Relaxed structures from a DFT study of S on O's site in Sc2O3 (Ia-3)

They can include metastable forms and reference structures, such as a clean host or a free molecule. Learned potentials proposed many of the starting structures, and made any amorphous part.

A periodic cell (O95SSc64, charge +5, atomic moments summing to 0.8 μB), relaxed in r2SCAN:
160
Lattice="-9.8336 -9.8336 0 -9.8336 0 -9.8336 0 -9.8336 -9.8336" pbc="T T T"
O -11.246 -11.146 -18.767
O -13.831 -13.342 -18.373
O -16.042 -15.668 -18.258
Sc -11.991 -9.937 -17.309
Sc -12.673 -14.747 -17.205
Sc -14.794 -12.274 -16.865
Sc -9.758 -7.309 -16.879
O -15.586 -18.273 -16.099
O -16.046 -13.781 -16.125
O -10.785 -11.259 -16.115
O -13.473 -10.754 -16.146
O -8.448 -8.837 -16.099
O -13.832 -16.11 -16.034
O -18.256 -16.012 -15.678
O -13.357 -13.439 -15.69
Sc -8.855 -10.78 -15.71
O -11.151 -8.675 -15.335
Sc -16.979 -17.436 -14.939
Sc -9.872 -14.725 -14.753
Sc -12.355 -11.961 -14.819
Sc -12.32 -16.844 -14.74
Sc -14.745 -14.7 -14.725
Sc -17.228 -12.603 -14.728
Sc -4.934 -9.851 -14.722
S -10.402 -9.245 -14.132
O -13.44 -18.377 -13.802
O -16.123 -15.992 -13.818
O -11.198 -13.319 -13.766
O -8.426 -11.17 -13.77
O -13.374 -8.506 -13.816
O -10.784 -16.078 -13.457
O -13.742 -11.21 -13.453
O -11.132 -10.445 -13.538
O -10.711 -6.367 -13.46
O -15.7 -13.319 -13.449
O -6.41 -8.829 -13.438
O -13.47 -15.676 -13.334
O -18.398 -13.793 -13.348
O -8.521 -13.848 -13.332
Sc -14.766 -17.173 -12.624
Sc -9.736 -12.41 -12.582
Sc -16.876 -14.715 -12.289
Sc -11.959 -14.732 -12.263
Sc -2.822 -9.82 -12.266
Sc -11.942 -4.873 -12.28
Sc -7.633 -9.954 -12.222
Sc -12.779 -9.763 -12.213
Sc -9.85 -17.183 -11.926
Sc -14.752 -12.289 -11.939
Sc -4.897 -12.303 -11.912
Sc -9.947 -7.288 -11.837
O -11.13 -18.717 -11.157
O -8.554 -15.675 -11.198
O -13.469 -13.793 -11.206
O -16.042 -10.769 -11.221
O -6.188 -10.78 -11.214
O -11.162 -8.915 -11.245
O -8.574 -5.851 -11.24
O -10.769 -13.349 -11.097
O -8.888 -11.247 -11.109
O -13.842 -8.42 -11.117
O -3.997 -8.421 -11.107
O -5.882 -6.286 -11.126
O -10.781 -3.524 -11.117
O -18.738 -11.211 -11.032
O -8.464 -8.538 -11.002
O -11.248 -16.024 -10.752
O -6.311 -13.454 -10.751
O -16.158 -13.443 -10.759
O -13.359 -11.107 -10.764
O -3.537 -11.118 -10.763
O -11.246 -6.207 -10.763
Sc -14.736 -9.837 -9.854
Sc -7.382 -7.027 -9.864
Sc -9.825 -4.931 -9.852
Sc -12.336 -2.829 -9.862
Sc -9.834 -19.629 -9.805
Sc -7.38 -16.825 -9.835
Sc -9.856 -14.739 -9.808
Sc -4.93 -14.733 -9.817
Sc -12.304 -12.634 -9.805
Sc -17.195 -11.951 -9.826
Sc -7.38 -11.959 -9.778
Sc -9.852 -9.849 -9.824
Sc -4.922 -9.818 -9.808
Sc -12.306 -7.735 -9.798
Sc -2.485 -7.706 -9.81
Sc -4.924 -4.914 -9.834
O -16.092 -8.496 -8.962
O -8.457 -13.45 -8.873
O -11.236 -11.105 -8.893
O -6.351 -8.538 -8.915
O -13.345 -6.192 -8.905
O -3.552 -6.203 -8.877
O -8.467 -3.635 -8.905
O -15.676 -11.2 -8.553
O -10.768 -8.436 -8.554
O -8.896 -6.316 -8.56
O -8.898 -16.135 -8.522
O -13.831 -13.354 -8.528
O -5.878 -11.208 -8.531
O -11.166 -4.043 -8.491
O -11.137 -13.807 -8.41
O -8.569 -10.751 -8.438
O -13.46 -8.89 -8.448
O -3.649 -8.899 -8.428
O -0.975 -8.471 -8.39
O -6.233 -5.847 -8.447
O -8.57 -0.936 -8.189
Sc -9.934 -2.589 -7.867
Sc -14.695 -7.319 -7.77
Sc -9.86 -12.27 -7.7
Sc -4.956 -7.368 -7.72
Sc -16.697 -9.739 -7.515
Sc -7.712 -14.692 -7.368
Sc -11.964 -9.822 -7.353
Sc -7.062 -9.805 -7.359
Sc -7.719 -4.915 -7.393
Sc -2.812 -4.926 -7.376
Sc -9.852 -7.354 -7.022
Sc -4.925 -2.482 -7.035
O -13.545 -10.773 -6.296
O -8.575 -8.855 -6.29
O -1.3 -5.963 -6.296
O -11.14 -5.811 -6.293
O -6.196 -3.998 -6.283
O -8.912 -13.338 -6.187
O -10.816 -11.209 -6.187
O -5.882 -8.421 -6.197
O -3.989 -6.319 -6.191
O -8.871 -3.297 -6.175
O -8.462 -6.123 -5.855
O -3.527 -3.634 -5.857
O -6.548 -1.265 -5.87
O -6.329 -11.093 -5.844
O -11.259 -8.519 -5.849
Sc -9.824 -14.715 -4.91
Sc -12.313 -11.938 -4.904
Sc -9.86 -9.81 -4.893
Sc -4.955 -9.813 -4.918
Sc -7.41 -7.698 -4.903
Sc -2.552 -6.927 -4.853
Sc -4.9 -4.936 -4.919
Sc -7.244 -2.965 -4.823
O -6.315 -6.195 -3.967
O -1.407 -3.636 -3.973
O -8.465 -11.097 -3.934
O -8.917 -8.415 -3.601
O -5.791 -3.573 -3.582
O -4.026 -1.379 -3.615
O -11.153 -10.764 -3.5
O -6.222 -8.883 -3.512
O -3.616 -5.835 -3.511
Sc -9.847 -12.263 -2.781
Sc -4.963 -7.359 -2.808
Sc -7.739 -9.814 -2.433
Sc -7.005 -4.949 -2.403
O -3.63 -3.987 -1.393
O -5.855 -6.304 -1.273
O -8.461 -8.527 -0.889

A periodic cell (O47SSc32, charge +6), relaxed in r2SCAN:
80
Lattice="0 0 -9.8336 0 9.8336 0 9.8336 0 0" pbc="T T T"
Sc 9.766 0.009 -9.757
Sc 2.428 2.818 -9.769
Sc 4.844 4.949 -9.766
Sc 9.759 4.955 -9.831
Sc 7.3 7.076 -9.754
Sc 2.424 7.751 -9.78
Sc 4.915 9.83 -9.832
O 3.522 1.276 -8.933
O 6.327 3.643 -8.906
O 1.273 6.296 -8.946
O 8.387 8.575 -8.853
O 6.238 0.911 -8.487
O 8.884 1.444 -8.495
O 0.85 3.591 -8.544
O 5.795 6.296 -8.501
O 3.961 8.437 -8.529
O 8.497 5.848 -8.375
O 3.555 3.924 -8.263
O 1.243 9.001 -8.335
Sc 4.988 2.381 -7.903
Sc 9.759 7.439 -7.737
Sc 1.991 5.088 -7.519
Sc 7.685 0.003 -7.364
Sc 6.973 4.945 -7.374
Sc 2.866 9.8 -7.411
Sc 9.724 2.584 -6.994
Sc 4.878 7.35 -7.008
O 4.017 1.441 -6.292
O 6.152 8.895 -6.308
O 5.607 3.577 -6.18
O 0.94 6.436 -6.232
O 8.81 8.413 -6.165
O 8.432 3.942 -6.119
O 3.597 5.641 -6.12
O 1.348 3.757 -5.973
O 6.322 6.248 -5.86
O 3.489 8.491 -5.874
O 1.469 0.831 -5.847
O 8.447 1.279 -5.798
Sc 3.388 3.393 -5.801
Sc 7.072 2.678 -5.096
Sc 0.012 5.136 -5.064
Sc 4.885 9.762 -4.98
Sc 2.439 7.048 -4.854
Sc 7.311 7.723 -4.875
Sc 9.629 9.652 -4.858
S 2.109 1.597 -4.658
Sc 5.136 5.207 -4.639
O 6.082 1.282 -3.957
O 3.123 0.783 -3.852
O 3.752 3.747 -3.889
O 8.398 6.126 -3.925
O 1.285 8.533 -3.89
O 0.875 1.562 -3.698
O 5.786 8.44 -3.621
O 6.46 3.905 -3.53
O 1.23 5.798 -3.54
O 3.92 6.402 -3.533
O 8.467 8.837 -3.456
Sc 5.041 2.613 -2.689
Sc 9.78 7.325 -2.734
Sc 2.771 4.95 -2.387
Sc 6.958 9.826 -2.429
Sc 7.618 5.079 -2.307
Sc 1.986 9.667 -2.282
Sc 4.854 7.429 -2.037
Sc 0.056 2.424 -1.916
O 8.546 0.942 -1.397
O 1.26 3.975 -1.359
O 6.095 5.868 -1.354
O 3.58 8.956 -1.391
O 5.848 1.413 -1.271
O 3.94 3.545 -1.209
O 8.796 6.367 -1.205
O 0.869 8.406 -1.191
O 8.438 3.629 -1.114
O 1.359 1.284 -0.918
O 3.459 6.23 -0.863
O 6.271 8.558 -0.929
Sc 7.388 2.119 -0.019

A periodic cell (O47SSc32, charge +6), relaxed in HSE06:
80
Lattice="0 0 -9.8336 0 9.8336 0 9.8336 0 0" pbc="T T T"
Sc 2.492 2.857 -9.826
Sc 0.012 4.942 -9.761
Sc 4.924 4.949 -9.812
Sc 2.524 7.678 -9.794
Sc 7.291 2.221 -9.703
Sc 0.178 9.804 -9.63
O 3.538 1.33 -8.978
O 8.481 8.547 -8.99
O 6.307 3.659 -8.851
O 1.386 6.229 -8.855
O 3.995 8.482 -8.552
O 8.857 1.344 -8.459
O 0.969 3.532 -8.518
O 5.864 6.321 -8.522
O 6.186 0.97 -8.439
O 3.629 4.006 -8.428
O 8.519 5.817 -8.426
O 1.266 8.928 -8.19
Sc 9.753 7.261 -7.81
Sc 4.935 2.529 -7.718
Sc 2.959 0.097 -7.486
Sc 7.633 9.683 -7.544
Sc 2.172 4.98 -7.375
Sc 7.037 4.91 -7.324
Sc 4.901 7.349 -7.061
Sc 0.109 2.547 -7.041
O 1.365 1.023 -6.258
O 4.033 1.413 -6.262
O 8.54 3.83 -6.263
O 3.666 5.866 -6.264
O 8.844 8.476 -6.302
O 6.128 8.896 -6.334
O 5.874 3.536 -6.164
O 0.955 6.586 -6.144
O 1.418 3.74 -5.866
O 6.343 6.221 -5.857
O 3.263 8.603 -5.873
Sc 0.892 8.984 -5.755
Sc 2.651 2.256 -5.089
Sc 7.332 7.717 -4.998
O 8.677 1.117 -4.942
Sc 4.98 4.938 -4.892
Sc 9.829 4.996 -4.929
Sc 4.816 9.816 -4.942
Sc 7.309 2.864 -4.79
Sc 2.591 6.906 -4.813
O 6.09 1.307 -4.017
O 3.575 3.677 -3.976
O 8.479 6.331 -3.936
O 1.433 8.483 -3.89
S 9.217 0.556 -3.66
O 5.833 8.454 -3.665
O 3.367 1.032 -3.583
O 9.003 3.665 -3.601
O 4.057 6.282 -3.573
O 6.249 3.973 -3.488
O 1.332 5.817 -3.508
O 8.586 8.989 -3.499
Sc 4.854 2.508 -2.791
Sc 0.108 7.256 -2.718
Sc 6.715 0.008 -2.49
O 8.501 1.208 -2.464
Sc 2.877 4.938 -2.418
Sc 7.728 4.993 -2.449
Sc 2.161 9.744 -2.367
Sc 4.94 7.349 -2.082
Sc 0.059 2.81 -2.02
O 6.225 5.865 -1.367
O 3.653 8.91 -1.393
O 5.935 1.424 -1.269
O 3.987 3.552 -1.268
O 1.352 4.109 -1.298
O 8.915 6.275 -1.254
O 0.965 8.451 -1.161
O 1.229 1.339 -1.086
O 6.304 8.561 -0.95
O 8.49 3.579 -0.888
O 3.56 6.237 -0.906
Sc 4.933 0.022 -0.003
Sc 7.35 7.005 -0.023

A periodic cell (O47SSc32, charge +5, net moment 1 μB), relaxed in HSE06:
80
Lattice="0 0 -9.8336 0 9.8336 0 9.8336 0 0" pbc="T T T"
Sc 0.007 0.017 -9.804
Sc 4.945 0.008 -9.826
Sc 7.361 2.114 -9.768
Sc 0.013 4.912 -9.821
Sc 4.925 4.931 -9.82
Sc 2.501 7.684 -9.777
O 3.554 1.334 -8.975
O 6.316 3.637 -8.882
O 1.379 6.206 -8.881
O 8.447 8.531 -8.936
O 0.966 3.521 -8.54
O 8.517 5.801 -8.462
O 5.852 6.317 -8.524
O 3.992 8.48 -8.538
O 6.214 0.938 -8.443
O 8.88 1.352 -8.394
O 3.624 3.998 -8.443
O 1.265 8.914 -8.182
Sc 4.96 2.519 -7.766
Sc 9.749 7.262 -7.842
Sc 2.959 0.105 -7.505
Sc 7.678 9.724 -7.474
Sc 7.024 4.905 -7.376
Sc 2.166 4.97 -7.395
Sc 0.087 2.55 -7.052
Sc 4.904 7.36 -7.055
O 4.073 1.406 -6.261
O 8.546 3.909 -6.267
O 3.66 5.87 -6.27
O 8.875 8.431 -6.27
O 6.142 8.895 -6.3
O 1.375 1.032 -6.243
O 5.854 3.556 -6.189
O 0.974 6.549 -6.156
O 1.419 3.733 -5.865
O 6.336 6.221 -5.862
O 3.286 8.598 -5.855
Sc 0.965 8.929 -5.833
O 8.475 1.18 -5.476
Sc 2.685 2.253 -5.105
Sc 7.314 7.705 -4.98
Sc 4.965 4.949 -4.896
Sc 0.002 4.97 -4.92
Sc 4.886 9.83 -4.894
Sc 7.271 2.93 -4.839
Sc 2.601 6.899 -4.814
S 9.223 0.61 -4.288
O 6.213 1.338 -3.963
O 3.571 3.678 -3.98
O 8.5 6.345 -3.924
O 1.398 8.518 -3.898
O 8.504 9.256 -3.687
O 3.425 1.02 -3.599
O 8.96 3.543 -3.609
O 4.052 6.292 -3.57
O 5.901 8.481 -3.611
O 6.235 4.017 -3.497
O 1.327 5.831 -3.5
Sc 4.869 2.504 -2.792
Sc 0.13 7.262 -2.719
Sc 2.841 4.913 -2.403
Sc 7.736 4.984 -2.425
Sc 2.216 9.724 -2.357
Sc 6.884 0.089 -2.347
Sc 4.964 7.363 -2.079
Sc 9.722 2.577 -1.981
O 1.277 3.992 -1.373
O 6.231 5.867 -1.369
O 3.666 8.879 -1.374
O 8.513 0.936 -1.328
O 5.824 1.424 -1.269
O 3.971 3.555 -1.283
O 8.918 6.305 -1.264
O 0.976 8.432 -1.185
O 1.357 1.304 -1.126
O 8.433 3.638 -0.906
O 3.541 6.226 -0.908
O 6.311 8.561 -0.924
Sc 2.473 2.833 -0.037
Sc 7.349 7.008 -0.008

A periodic cell (O47SSc32, charge +4), relaxed in HSE06:
80
Lattice="0 0 -9.8336 0 9.8336 0 9.8336 0 0" pbc="T T T"
Sc 4.959 0.008 -9.828
Sc 9.83 0.014 -9.801
Sc 7.363 2.113 -9.77
Sc 0.009 4.907 -9.832
Sc 4.921 4.933 -9.818
Sc 2.494 7.689 -9.775
O 3.559 1.33 -8.976
O 6.315 3.645 -8.882
O 1.38 6.204 -8.885
O 8.442 8.538 -8.921
O 0.958 3.524 -8.536
O 8.52 5.807 -8.468
O 5.852 6.32 -8.523
O 3.997 8.473 -8.541
O 6.219 0.938 -8.436
O 8.887 1.365 -8.403
O 3.621 3.995 -8.438
O 1.262 8.918 -8.203
Sc 4.966 2.518 -7.766
Sc 9.757 7.272 -7.836
Sc 2.957 0.095 -7.502
Sc 7.027 4.914 -7.368
Sc 2.154 4.968 -7.392
Sc 7.699 9.755 -7.426
Sc 0.073 2.538 -7.031
Sc 4.907 7.363 -7.044
O 1.417 1.055 -6.3
O 4.084 1.407 -6.264
O 8.548 3.928 -6.27
O 3.662 5.865 -6.273
O 8.867 8.404 -6.275
O 6.144 8.902 -6.296
O 5.866 3.552 -6.188
O 0.968 6.534 -6.155
O 1.419 3.73 -5.856
O 6.336 6.23 -5.856
O 3.307 8.601 -5.853
Sc 0.916 9.003 -5.765
O 8.453 1.196 -5.522
Sc 2.69 2.254 -5.114
Sc 7.33 7.73 -4.963
Sc 4.978 4.948 -4.893
Sc 0 4.976 -4.913
Sc 4.884 9.828 -4.896
Sc 7.306 2.893 -4.841
Sc 2.59 6.902 -4.82
S 9.294 0.565 -4.314
O 6.192 1.333 -3.957
O 3.572 3.68 -3.984
O 8.485 6.334 -3.931
O 1.46 8.489 -3.876
O 3.412 1.023 -3.6
O 8.945 3.585 -3.605
O 4.046 6.286 -3.572
O 5.879 8.478 -3.612
O 8.505 9.186 -3.638
O 6.233 4.003 -3.493
O 1.316 5.838 -3.497
Sc 4.874 2.505 -2.788
Sc 0.097 7.304 -2.744
Sc 6.912 0.085 -2.381
Sc 2.825 4.91 -2.407
Sc 7.735 4.982 -2.434
Sc 2.211 9.725 -2.355
Sc 4.958 7.365 -2.081
Sc 9.701 2.533 -2.026
O 1.265 3.973 -1.383
O 6.222 5.869 -1.366
O 3.663 8.884 -1.37
O 8.504 0.937 -1.3
O 5.83 1.426 -1.267
O 3.963 3.556 -1.279
O 8.918 6.311 -1.272
O 0.97 8.432 -1.188
O 1.353 1.302 -1.119
O 8.433 3.628 -0.923
O 3.534 6.226 -0.91
O 6.316 8.561 -0.936
Sc 2.46 2.827 -0.034
Sc 7.354 7.016 -0.006

A periodic cell (O47SSc32, charge +3, net moment 1 μB), relaxed in HSE06:
80
Lattice="0 0 -9.8336 0 9.8336 0 9.8336 0 0" pbc="T T T"
Sc 7.323 2.077 -9.813
Sc 2.511 2.819 -9.821
Sc 4.913 4.923 -9.82
Sc 0.018 4.984 -9.794
Sc 7.361 7.042 -9.805
Sc 2.477 7.705 -9.808
Sc 9.824 9.773 -9.809
O 3.526 1.282 -8.906
O 6.312 3.617 -8.898
O 1.392 6.224 -8.884
O 8.452 8.532 -8.898
O 8.905 1.389 -8.566
O 0.934 3.519 -8.568
O 6.207 0.922 -8.467
O 3.636 3.969 -8.451
O 5.865 6.293 -8.539
O 3.972 8.444 -8.536
O 8.552 5.847 -8.422
O 1.281 8.916 -8.396
Sc 4.94 2.452 -7.784
Sc 9.831 7.358 -7.75
Sc 2.155 4.947 -7.408
Sc 7.035 4.906 -7.383
Sc 2.84 9.799 -7.385
Sc 7.674 9.795 -7.407
Sc 9.824 2.462 -7.056
Sc 4.92 7.359 -7.033
O 4.068 1.348 -6.276
O 3.65 5.85 -6.282
O 6.187 8.865 -6.29
O 5.831 3.509 -6.22
O 8.549 3.929 -6.249
O 0.967 6.351 -6.211
O 8.807 8.323 -6.245
O 1.307 0.971 -6.144
O 8.414 1.204 -5.914
O 1.448 3.687 -5.933
O 6.324 6.182 -5.872
O 3.521 8.533 -5.863
Sc 2.764 2.298 -5.112
Sc 9.734 9.572 -5.053
Sc 7.265 2.708 -5.028
Sc 0.065 5.021 -5.017
Sc 4.979 4.963 -4.9
Sc 2.507 7.032 -4.906
Sc 7.316 7.66 -4.899
Sc 4.903 9.779 -4.911
O 6.256 1.252 -3.982
S 0.532 1.951 -4.027
O 3.643 3.679 -3.976
O 8.457 6.09 -3.951
O 1.379 8.611 -3.953
O 9.268 3.092 -3.748
O 3.493 1.01 -3.587
O 3.995 6.314 -3.612
O 5.847 8.424 -3.615
O 8.533 8.819 -3.557
O 6.366 3.91 -3.547
O 1.303 5.865 -3.547
Sc 4.941 2.454 -2.79
Sc 0.009 7.349 -2.777
Sc 7.027 9.809 -2.46
Sc 2.823 4.927 -2.448
Sc 7.65 5.005 -2.374
Sc 2.195 9.74 -2.392
Sc 4.919 7.371 -2.094
Sc 9.803 2.494 -1.676
O 6.195 5.865 -1.384
O 3.641 8.881 -1.39
O 8.533 0.921 -1.35
O 5.848 1.366 -1.297
O 3.991 3.537 -1.296
O 1.295 4.011 -1.339
O 8.874 6.333 -1.264
O 0.973 8.411 -1.265
O 1.415 1.265 -0.995
O 8.4 3.67 -0.937
O 3.53 6.208 -0.93
O 6.306 8.537 -0.937
Sc 4.925 9.82 0

A periodic cell (O47SSc32, charge +2), relaxed in HSE06:
80
Lattice="0 0 -9.8336 0 9.8336 0 9.8336 0 0" pbc="T T T"
Sc 7.318 2.073 -9.81
Sc 2.513 2.822 -9.81
Sc 4.921 4.915 -9.828
Sc 0.018 4.983 -9.788
Sc 7.365 7.032 -9.814
Sc 2.475 7.699 -9.819
Sc 9.821 9.767 -9.799
O 3.546 1.284 -8.908
O 6.305 3.612 -8.888
O 1.397 6.215 -8.884
O 8.446 8.522 -8.892
O 8.9 1.385 -8.566
O 0.935 3.519 -8.568
O 3.986 8.425 -8.559
O 6.204 0.917 -8.466
O 5.868 6.287 -8.545
O 3.642 3.971 -8.447
O 8.553 5.853 -8.419
O 1.291 8.87 -8.434
Sc 4.942 2.448 -7.767
Sc 0.003 7.357 -7.74
Sc 2.153 4.943 -7.404
Sc 7.041 4.902 -7.375
Sc 2.828 9.809 -7.399
Sc 7.681 9.799 -7.406
Sc 0.018 2.435 -7.049
Sc 4.923 7.36 -7.037
O 1.338 0.932 -6.323
O 4.063 1.352 -6.263
O 8.558 3.938 -6.256
O 3.65 5.854 -6.29
O 6.194 8.866 -6.295
O 5.854 3.507 -6.216
O 0.964 6.337 -6.203
O 8.839 8.361 -6.242
O 8.41 1.217 -5.931
O 1.454 3.681 -5.947
O 6.327 6.185 -5.871
O 3.525 8.53 -5.872
Sc 2.667 2.246 -5.121
Sc 9.786 9.67 -5.083
Sc 7.307 2.721 -5.005
Sc 0.066 4.981 -4.996
Sc 4.97 4.944 -4.908
Sc 2.501 7.036 -4.909
Sc 7.343 7.679 -4.908
Sc 4.899 9.784 -4.918
O 6.258 1.255 -3.988
O 3.618 3.657 -4.003
O 8.461 6.101 -3.959
O 1.389 8.636 -3.964
S 0.501 1.987 -3.849
O 9.168 3.18 -3.673
O 3.482 0.992 -3.586
O 3.995 6.305 -3.618
O 5.852 8.424 -3.621
O 8.541 8.842 -3.571
O 6.341 3.919 -3.543
O 1.306 5.874 -3.543
Sc 4.923 2.448 -2.815
Sc 0.004 7.37 -2.801
Sc 2.819 4.91 -2.458
Sc 7.035 9.814 -2.467
Sc 7.676 4.974 -2.38
Sc 2.17 9.768 -2.372
Sc 4.923 7.363 -2.103
Sc 9.806 2.49 -1.639
O 6.206 5.854 -1.394
O 3.635 8.881 -1.401
O 8.516 0.91 -1.325
O 5.84 1.365 -1.308
O 3.992 3.529 -1.305
O 1.304 4.023 -1.318
O 8.882 6.335 -1.274
O 0.962 8.414 -1.28
O 1.416 1.255 -0.91
O 8.382 3.684 -0.893
O 3.537 6.198 -0.94
O 6.308 8.53 -0.946
Sc 4.925 9.815 -0.006

A periodic cell (O47SSc32), relaxed in HSE06:
80
Lattice="0 0 -9.8336 0 9.8336 0 9.8336 0 0" pbc="T T T"
Sc 7.333 2.094 -9.803
Sc 2.454 2.816 -9.816
Sc 9.824 4.972 -9.79
Sc 7.361 7.029 -9.828
Sc 0 9.828 -9.829
O 3.545 1.287 -8.917
O 6.285 3.621 -8.875
O 1.389 6.218 -8.894
O 8.448 8.537 -8.915
O 8.886 1.39 -8.552
O 3.99 8.42 -8.568
O 6.201 0.924 -8.465
O 0.919 3.539 -8.544
O 5.858 6.286 -8.537
O 1.297 8.867 -8.461
O 3.622 3.968 -8.44
O 8.535 5.864 -8.421
Sc 4.939 2.458 -7.752
Sc 0.001 7.356 -7.747
Sc 2.109 4.931 -7.384
Sc 7.031 4.899 -7.357
Sc 2.84 9.803 -7.418
Sc 7.698 9.819 -7.406
Sc 0.012 2.435 -7.025
Sc 4.918 7.356 -7.03
O 1.335 0.919 -6.415
O 4.066 1.333 -6.272
O 8.559 3.95 -6.267
O 3.635 5.845 -6.308
O 8.84 8.371 -6.267
O 6.201 8.867 -6.32
O 5.87 3.51 -6.197
O 0.94 6.311 -6.202
O 8.425 1.236 -5.919
O 1.441 3.65 -5.92
O 6.311 6.19 -5.861
O 3.532 8.523 -5.871
Sc 2.642 2.187 -5.096
Sc 9.832 9.674 -5.09
Sc 7.406 2.788 -4.885
Sc 0.016 4.886 -4.884
Sc 4.944 4.919 -4.91
Sc 2.473 7.002 -4.922
Sc 7.362 7.703 -4.922
Sc 4.936 9.802 -4.92
O 6.322 1.278 -3.973
O 3.568 3.635 -4.004
O 8.456 6.219 -3.984
O 1.403 8.524 -3.994
S 0.791 1.619 -3.737
O 3.653 0.933 -3.574
O 3.981 6.297 -3.62
O 5.868 8.428 -3.628
O 8.55 8.877 -3.576
O 8.818 3.617 -3.525
O 6.196 3.974 -3.521
O 1.299 5.846 -3.524
Sc 4.921 2.446 -2.815
Sc 0.002 7.378 -2.821
Sc 7.054 0.001 -2.472
Sc 2.805 4.897 -2.46
Sc 7.7 4.96 -2.457
Sc 2.139 9.807 -2.451
Sc 4.919 7.367 -2.11
Sc 9.726 2.592 -1.836
O 6.182 5.87 -1.377
O 3.636 8.884 -1.398
O 8.503 0.958 -1.333
O 5.844 1.382 -1.298
O 3.964 3.521 -1.297
O 1.28 4.043 -1.315
O 8.879 6.341 -1.285
O 0.954 8.452 -1.306
O 6.312 8.543 -0.952
O 1.369 1.306 -0.896
O 3.52 6.199 -0.946
O 8.362 3.704 -0.835
Sc 4.91 4.918 0.001
Sc 2.461 7.719 -0.014
Sc 4.919 9.827 -0.025

A periodic cell (O47SSc32, charge +1, net moment 1 μB), relaxed in HSE06:
80
Lattice="0 0 -9.8336 0 9.8336 0 9.8336 0 0" pbc="T T T"
Sc 7.322 2.077 -9.802
Sc 2.485 2.822 -9.811
Sc 0.008 4.98 -9.781
Sc 7.366 7.022 -9.831
Sc 9.823 9.796 -9.813
O 3.543 1.284 -8.916
O 6.294 3.612 -8.879
O 1.396 6.219 -8.885
O 8.445 8.527 -8.906
O 8.891 1.382 -8.554
O 0.929 3.527 -8.552
O 3.987 8.421 -8.569
O 6.198 0.916 -8.467
O 5.865 6.284 -8.546
O 3.633 3.97 -8.444
O 8.544 5.861 -8.418
O 1.294 8.869 -8.45
Sc 4.942 2.455 -7.758
Sc 0.003 7.354 -7.74
Sc 2.131 4.938 -7.39
Sc 7.036 4.896 -7.365
Sc 2.834 9.804 -7.412
Sc 7.686 9.806 -7.407
Sc 0.015 2.434 -7.037
Sc 4.919 7.355 -7.038
O 1.337 0.924 -6.378
O 4.065 1.341 -6.269
O 8.563 3.943 -6.264
O 3.642 5.85 -6.297
O 8.839 8.366 -6.254
O 6.195 8.864 -6.307
O 5.869 3.504 -6.201
O 0.948 6.318 -6.196
O 8.417 1.222 -5.923
O 1.453 3.66 -5.934
O 6.318 6.187 -5.869
O 3.528 8.524 -5.875
Sc 2.66 2.216 -5.117
Sc 9.808 9.671 -5.093
Sc 7.375 2.755 -4.931
Sc 0.043 4.916 -4.925
Sc 4.96 4.928 -4.907
Sc 2.485 7.02 -4.917
Sc 7.351 7.688 -4.912
Sc 4.915 9.79 -4.92
O 6.287 1.266 -3.98
O 3.588 3.646 -4.006
O 8.457 6.163 -3.975
O 1.395 8.592 -3.982
S 0.653 1.808 -3.793
O 3.558 0.963 -3.586
O 8.933 3.47 -3.553
O 3.987 6.3 -3.62
O 5.858 8.427 -3.626
O 8.546 8.864 -3.577
O 6.255 3.951 -3.528
O 1.303 5.868 -3.529
Sc 4.919 2.45 -2.818
Sc 9.832 7.375 -2.813
Sc 2.811 4.906 -2.458
Sc 7.042 9.825 -2.471
Sc 7.713 4.937 -2.432
Sc 2.147 9.797 -2.409
Sc 4.926 7.358 -2.109
Sc 9.759 2.547 -1.721
O 6.207 5.85 -1.395
O 3.624 8.887 -1.411
O 8.504 0.932 -1.323
O 5.838 1.373 -1.305
O 3.975 3.525 -1.304
O 1.293 4.038 -1.307
O 8.888 6.328 -1.285
O 0.956 8.438 -1.297
O 6.307 8.533 -0.952
O 1.388 1.284 -0.913
O 3.534 6.2 -0.943
O 8.374 3.693 -0.838
Sc 4.921 4.913 -0.002
Sc 2.466 7.709 -0.002
Sc 4.919 9.82 -0.02
